K2Li2MoO4 (C2/m)

This crystal was modelled from Na2Li2IrO4 (C2/m) by replacing Ir by Mo, then replacing Na by K.

How was it computed?
Structure relaxed by PBEsol in a DFT program. Also run on that structure: the hybrid HSE06. Relaxed separately: the machine-learned potential CHGNet 0.3.0.

Computing times, on virtual CPUs of a shared Intel Xeon server
Method | k-points | One run
PBEsol | 11×11×11 | 2.4 min on 2 CPUs
HISS | 6×6×6 | 78 s on 4 CPUs
HSE06 | 10×10×10 | 2.4 min on 16 CPUs
CHGNet 0.3.0 | n/a | under 1 s on 1 CPU
PBEsol+DMFT (w2dynamics) | 12×12×12 | not given
One run is the wall time to compute the 9-atom cell from scratch, at fixed geometry with those k-points, plus any analysis of its bands, orbitals and charges, which differs between methods. DMFT's k-points and times are for primitive cells, which can have fewer atoms, and one run covers its bands and all the iterations of its loop.

Bulk K2Li2MoO4 was computed with parallel spins. At its relaxed geometry under PBEsol, the lower of two antiparallel starts ends within 15 meV per magnetic atom, so the true order is left open.

Where are the atoms?
The crystal is monoclinic (C2/m). Its primitive cell in POSCAR format:
K2Li2MoO4
1.0
0 -3.293 0
-5.7943 1.6465 0.3401
-0.4096 1.6465 -6.038
Li O K Mo
2 4 2 1
Direct
0.6638 0.9595 0.368
0.3362 0.0405 0.632
0.7834 0.8799 0.6869
0.2166 0.1201 0.3131
0.5554 0.2014 0.9093
0.4446 0.7986 0.0907
0.8544 0.467 0.2419
0.1456 0.533 0.7581
0 0 0

What does the calculation predict?
Property | Method and value
Band gap (eV) | PBEsol gives 0.00, HSE06 gives 1.31
Formation energy (eV/atom) | PBEsol gives −1.747
Spin moment per atom (μB) | PBEsol gives 0.22, HSE06 gives 0.22
Volume per atom (Å³) | PBEsol gives 12.85, CHGNet 0.3.0 gives 14.01
Bulk modulus (GPa) | CHGNet 0.3.0 gives 46

It has no band gap in PBEsol. The hybrid HISS in a DFT program disagrees on the band gap, giving 2.36 eV. r2SCAN in a DFT program has no result, as it relaxes the crystal to another structure. Dynamical mean-field theory (PBEsol+DMFT in w2dynamics; U = 3.7 eV and J = 0.53 eV on Mo d; a static U of 8 eV on O p) describes the paramagnet at 600 K. Such results depend on U and J, and some true Mott insulators stay metals. The paramagnet is a bad metal, in which d electrons of Mo scatter too strongly to form quasiparticles, so it has no mass enhancement. It has unscreened d moments of up to 1.8 μB.

What is known of its stability?
At 0 K, PBEsol finds no imaginary vibration at the zone centre.